Relaxed structures: Cu2Bi2O2SSe

A uniaxial stress strained Cu2Bi2O2SSe along [001]. Positive strain is tensile. The atoms and the rest of the lattice relaxed, so that the only stress is the imposed one.

Cu2Bi2O2SSe (P4mm), relaxed in PBEsol+D3(BJ) (VASP):
{"group": "P4mm", "cell": {"a": 3.839, "c": 8.491}, "sites": [["Bi", "1a", 0, 0, 0.9936], ["Bi", "1b", 0.5, 0.5, 0.2923], ["Cu", "2c", 0, 0.5, 0.6621], ["O", "2c", 0, 0.5, 0.1411], ["S", "1b", 0.5, 0.5, 0.8163], ["Se", "1a", 0, 0, 0.4744]]}

Cu2Bi2O2SSe (P4mm), relaxed in r2SCAN+D4 (VASP):
{"group": "P4mm", "cell": {"a": 3.879, "c": 8.748}, "sites": [["Bi", "1a", 0, 0, 0.9998], ["Bi", "1b", 0.5, 0.5, 0.2884], ["Cu", "2c", 0, 0.5, 0.6624], ["O", "2c", 0, 0.5, 0.1411], ["S", "1b", 0.5, 0.5, 0.8132], ["Se", "1a", 0, 0, 0.4747]]}

Cu2Bi2O2SSe (P4mm), relaxed in HSE06+D3(BJ) (our DFT code):
{"group": "P4mm", "cell": {"a": 3.84, "c": 8.585}, "sites": [["Bi", "1a", 0, 0, 0.9983], ["Bi", "1b", 0.5, 0.5, 0.2895], ["Cu", "2c", 0, 0.5, 0.6601], ["O", "2c", 0, 0.5, 0.1417], ["S", "1b", 0.5, 0.5, 0.8192], ["Se", "1a", 0, 0, 0.4723]]}

Cu2Bi2O2SSe (P4mm), -2.4% uniaxial strain along [001], relaxed in r2SCAN+D3(BJ) (our DFT code):
{"group": "P4mm", "cell": {"a": 3.9, "c": 8.529}, "sites": [["Bi", "1a", 0, 0, 0.9983], ["Bi", "1b", 0.5, 0.5, 0.2895], ["Cu", "2c", 0, 0.5, 0.6622], ["O", "2c", 0, 0.5, 0.1412], ["S", "1b", 0.5, 0.5, 0.8137], ["Se", "1a", 0, 0, 0.4747]]}

Cu2Bi2O2SSe (P4mm), -2.4% uniaxial strain along [001], relaxed in rVV10 (our DFT code):
{"group": "P4mm", "cell": {"a": 3.982, "c": 8.75}, "sites": [["Bi", "1a", 0, 0, 0.9997], ["Bi", "1b", 0.5, 0.5, 0.2886], ["Cu", "2c", 0, 0.5, 0.665], ["O", "2c", 0, 0.5, 0.14], ["S", "1b", 0.5, 0.5, 0.8122], ["Se", "1a", 0, 0, 0.4727]]}

Cu2Bi2O2SSe (P4mm), -2.4% uniaxial strain along [001], relaxed in PBEsol+D3(BJ) (VASP):
{"group": "P4mm", "cell": {"a": 3.868, "c": 8.291}, "sites": [["Bi", "1a", 0, 0, 0.9922], ["Bi", "1b", 0.5, 0.5, 0.2935], ["Cu", "2c", 0, 0.5, 0.6622], ["O", "2c", 0, 0.5, 0.1412], ["S", "1b", 0.5, 0.5, 0.8167], ["Se", "1a", 0, 0, 0.4738]]}

Cu2Bi2O2SSe (P4mm), -2.4% uniaxial strain along [001], relaxed in r2SCAN+D4 (VASP):
{"group": "P4mm", "cell": {"a": 3.907, "c": 8.537}, "sites": [["Bi", "1a", 0, 0, 0.9982], ["Bi", "1b", 0.5, 0.5, 0.2893], ["Cu", "2c", 0, 0.5, 0.6627], ["O", "2c", 0, 0.5, 0.141], ["S", "1b", 0.5, 0.5, 0.8137], ["Se", "1a", 0, 0, 0.4744]]}

Cu2Bi2O2SSe (P4mm), -2.4% uniaxial strain along [001], relaxed in HSE06+D3(BJ) (our DFT code):
{"group": "P4mm", "cell": {"a": 3.867, "c": 8.379}, "sites": [["Bi", "1a", 0, 0, 0.9969], ["Bi", "1b", 0.5, 0.5, 0.2907], ["Cu", "2c", 0, 0.5, 0.6601], ["O", "2c", 0, 0.5, 0.1418], ["S", "1b", 0.5, 0.5, 0.8197], ["Se", "1a", 0, 0, 0.4718]]}

Cu2Bi2O2SSe (P4mm), -1.2% uniaxial strain along [001], relaxed in r2SCAN+D3(BJ) (our DFT code):
{"group": "P4mm", "cell": {"a": 3.886, "c": 8.634}, "sites": [["Bi", "1a", 0, 0, 0.999], ["Bi", "1b", 0.5, 0.5, 0.2891], ["Cu", "2c", 0, 0.5, 0.662], ["O", "2c", 0, 0.5, 0.1412], ["S", "1b", 0.5, 0.5, 0.8135], ["Se", "1a", 0, 0, 0.4749]]}

Cu2Bi2O2SSe (P4mm), -1.2% uniaxial strain along [001], relaxed in rVV10 (our DFT code):
{"group": "P4mm", "cell": {"a": 3.967, "c": 8.857}, "sites": [["Bi", "1a", 0, 0, 0.0005], ["Bi", "1b", 0.5, 0.5, 0.2882], ["Cu", "2c", 0, 0.5, 0.6647], ["O", "2c", 0, 0.5, 0.14], ["S", "1b", 0.5, 0.5, 0.8121], ["Se", "1a", 0, 0, 0.4728]]}

Cu2Bi2O2SSe (P4mm), -1.2% uniaxial strain along [001], relaxed in PBEsol+D3(BJ) (VASP):
{"group": "P4mm", "cell": {"a": 3.853, "c": 8.393}, "sites": [["Bi", "1a", 0, 0, 0.9929], ["Bi", "1b", 0.5, 0.5, 0.293], ["Cu", "2c", 0, 0.5, 0.6621], ["O", "2c", 0, 0.5, 0.1412], ["S", "1b", 0.5, 0.5, 0.8165], ["Se", "1a", 0, 0, 0.4741]]}

Cu2Bi2O2SSe (P4mm), -1.2% uniaxial strain along [001], relaxed in r2SCAN+D4 (VASP):
{"group": "P4mm", "cell": {"a": 3.892, "c": 8.642}, "sites": [["Bi", "1a", 0, 0, 0.999], ["Bi", "1b", 0.5, 0.5, 0.2888], ["Cu", "2c", 0, 0.5, 0.6626], ["O", "2c", 0, 0.5, 0.141], ["S", "1b", 0.5, 0.5, 0.8134], ["Se", "1a", 0, 0, 0.4745]]}

Cu2Bi2O2SSe (P4mm), -1.2% uniaxial strain along [001], relaxed in HSE06+D3(BJ) (our DFT code):
{"group": "P4mm", "cell": {"a": 3.853, "c": 8.482}, "sites": [["Bi", "1a", 0, 0, 0.9976], ["Bi", "1b", 0.5, 0.5, 0.2901], ["Cu", "2c", 0, 0.5, 0.6601], ["O", "2c", 0, 0.5, 0.1418], ["S", "1b", 0.5, 0.5, 0.8195], ["Se", "1a", 0, 0, 0.472]]}

Cu2Bi2O2SSe (P4mm), +1.2% uniaxial strain along [001], relaxed in r2SCAN+D3(BJ) (our DFT code):
{"group": "P4mm", "cell": {"a": 3.859, "c": 8.843}, "sites": [["Bi", "1a", 0, 0, 0.0008], ["Bi", "1b", 0.5, 0.5, 0.2882], ["Cu", "2c", 0, 0.5, 0.6616], ["O", "2c", 0, 0.5, 0.1413], ["S", "1b", 0.5, 0.5, 0.8129], ["Se", "1a", 0, 0, 0.4752]]}

Cu2Bi2O2SSe (P4mm), +1.2% uniaxial strain along [001], relaxed in rVV10 (our DFT code):
{"group": "P4mm", "cell": {"a": 3.94, "c": 9.072}, "sites": [["Bi", "1a", 0, 0, 0.0023], ["Bi", "1b", 0.5, 0.5, 0.2874], ["Cu", "2c", 0, 0.5, 0.6638], ["O", "2c", 0, 0.5, 0.1403], ["S", "1b", 0.5, 0.5, 0.8118], ["Se", "1a", 0, 0, 0.4732]]}

Cu2Bi2O2SSe (P4mm), +1.2% uniaxial strain along [001], relaxed in PBEsol+D3(BJ) (VASP):
{"group": "P4mm", "cell": {"a": 3.826, "c": 8.597}, "sites": [["Bi", "1a", 0, 0, 0.9945], ["Bi", "1b", 0.5, 0.5, 0.2919], ["Cu", "2c", 0, 0.5, 0.6619], ["O", "2c", 0, 0.5, 0.1412], ["S", "1b", 0.5, 0.5, 0.8158], ["Se", "1a", 0, 0, 0.4747]]}

Cu2Bi2O2SSe (P4mm), +1.2% uniaxial strain along [001], relaxed in r2SCAN+D4 (VASP):
{"group": "P4mm", "cell": {"a": 3.866, "c": 8.852}, "sites": [["Bi", "1a", 0, 0, 0.0008], ["Bi", "1b", 0.5, 0.5, 0.288], ["Cu", "2c", 0, 0.5, 0.662], ["O", "2c", 0, 0.5, 0.1412], ["S", "1b", 0.5, 0.5, 0.8129], ["Se", "1a", 0, 0, 0.4749]]}

Cu2Bi2O2SSe (P4mm), +1.2% uniaxial strain along [001], relaxed in HSE06+D3(BJ) (our DFT code):
{"group": "P4mm", "cell": {"a": 3.828, "c": 8.688}, "sites": [["Bi", "1a", 0, 0, 0.9992], ["Bi", "1b", 0.5, 0.5, 0.2891], ["Cu", "2c", 0, 0.5, 0.6599], ["O", "2c", 0, 0.5, 0.1419], ["S", "1b", 0.5, 0.5, 0.8188], ["Se", "1a", 0, 0, 0.4724]]}

Cu2Bi2O2SSe (P4mm), +2.4% uniaxial strain along [001], relaxed in r2SCAN+D3(BJ) (our DFT code):
{"group": "P4mm", "cell": {"a": 3.847, "c": 8.948}, "sites": [["Bi", "1a", 0, 0, 0.0017], ["Bi", "1b", 0.5, 0.5, 0.2878], ["Cu", "2c", 0, 0.5, 0.6614], ["O", "2c", 0, 0.5, 0.1414], ["S", "1b", 0.5, 0.5, 0.8125], ["Se", "1a", 0, 0, 0.4754]]}

Cu2Bi2O2SSe (P4mm), +2.4% uniaxial strain along [001], relaxed in rVV10 (our DFT code):
{"group": "P4mm", "cell": {"a": 3.927, "c": 9.18}, "sites": [["Bi", "1a", 0, 0, 0.0034], ["Bi", "1b", 0.5, 0.5, 0.2871], ["Cu", "2c", 0, 0.5, 0.6635], ["O", "2c", 0, 0.5, 0.1404], ["S", "1b", 0.5, 0.5, 0.8115], ["Se", "1a", 0, 0, 0.4732]]}

Cu2Bi2O2SSe (P4mm), +2.4% uniaxial strain along [001], relaxed in PBEsol+D3(BJ) (VASP):
{"group": "P4mm", "cell": {"a": 3.813, "c": 8.699}, "sites": [["Bi", "1a", 0, 0, 0.9952], ["Bi", "1b", 0.5, 0.5, 0.2913], ["Cu", "2c", 0, 0.5, 0.6618], ["O", "2c", 0, 0.5, 0.1412], ["S", "1b", 0.5, 0.5, 0.8155], ["Se", "1a", 0, 0, 0.475]]}

Cu2Bi2O2SSe (P4mm), +2.4% uniaxial strain along [001], relaxed in r2SCAN+D4 (VASP):
{"group": "P4mm", "cell": {"a": 3.853, "c": 8.957}, "sites": [["Bi", "1a", 0, 0, 0.0018], ["Bi", "1b", 0.5, 0.5, 0.2877], ["Cu", "2c", 0, 0.5, 0.6615], ["O", "2c", 0, 0.5, 0.1414], ["S", "1b", 0.5, 0.5, 0.8126], ["Se", "1a", 0, 0, 0.475]]}

Cu2Bi2O2SSe (P4mm), +2.4% uniaxial strain along [001], relaxed in HSE06+D3(BJ) (our DFT code):
{"group": "P4mm", "cell": {"a": 3.816, "c": 8.791}, "sites": [["Bi", "1a", 0, 0, 0], ["Bi", "1b", 0.5, 0.5, 0.2886], ["Cu", "2c", 0, 0.5, 0.6598], ["O", "2c", 0, 0.5, 0.1419], ["S", "1b", 0.5, 0.5, 0.8185], ["Se", "1a", 0, 0, 0.4726]]}

Cu2Bi2O2SSe (P4mm), +2.4% uniaxial strain along [001], other dimensions held, relaxed in r2SCAN+D3(BJ) (our DFT code):
{"group": "P4mm", "cell": {"a": 3.872, "c": 8.948}, "sites": [["Bi", "1a", 0, 0, 0.0026], ["Bi", "1b", 0.5, 0.5, 0.2873], ["Cu", "2c", 0, 0.5, 0.662], ["O", "2c", 0, 0.5, 0.1412], ["S", "1b", 0.5, 0.5, 0.8113], ["Se", "1a", 0, 0, 0.4754]]}

Cu2Bi2O2SSe (P4mm), +2.4% uniaxial strain along [001], other dimensions held, relaxed in rVV10 (our DFT code):
{"group": "P4mm", "cell": {"a": 3.953, "c": 9.18}, "sites": [["Bi", "1a", 0, 0, 0.0047], ["Bi", "1b", 0.5, 0.5, 0.287], ["Cu", "2c", 0, 0.5, 0.6645], ["O", "2c", 0, 0.5, 0.1401], ["S", "1b", 0.5, 0.5, 0.8094], ["Se", "1a", 0, 0, 0.4725]]}

Cu2Bi2O2SSe (P4mm), +2.4% uniaxial strain along [001], other dimensions held, relaxed in PBEsol+D3(BJ) (VASP):
{"group": "P4mm", "cell": {"a": 3.839, "c": 8.699}, "sites": [["Bi", "1a", 0, 0, 0.9961], ["Bi", "1b", 0.5, 0.5, 0.2906], ["Cu", "2c", 0, 0.5, 0.6624], ["O", "2c", 0, 0.5, 0.1409], ["S", "1b", 0.5, 0.5, 0.8144], ["Se", "1a", 0, 0, 0.4753]]}

Cu2Bi2O2SSe (P4mm), +2.4% uniaxial strain along [001], other dimensions held, relaxed in r2SCAN+D4 (VASP):
{"group": "P4mm", "cell": {"a": 3.879, "c": 8.957}, "sites": [["Bi", "1a", 0, 0, 0.0028], ["Bi", "1b", 0.5, 0.5, 0.2873], ["Cu", "2c", 0, 0.5, 0.6619], ["O", "2c", 0, 0.5, 0.1414], ["S", "1b", 0.5, 0.5, 0.8113], ["Se", "1a", 0, 0, 0.475]]}

Cu2Bi2O2SSe (P4mm), +2.4% uniaxial strain along [001], other dimensions held, relaxed in HSE06+D3(BJ) (our DFT code):
{"group": "P4mm", "cell": {"a": 3.841, "c": 8.791}, "sites": [["Bi", "1a", 0, 0, 0.001], ["Bi", "1b", 0.5, 0.5, 0.2882], ["Cu", "2c", 0, 0.5, 0.6599], ["O", "2c", 0, 0.5, 0.1419], ["S", "1b", 0.5, 0.5, 0.8175], ["Se", "1a", 0, 0, 0.4726]]}
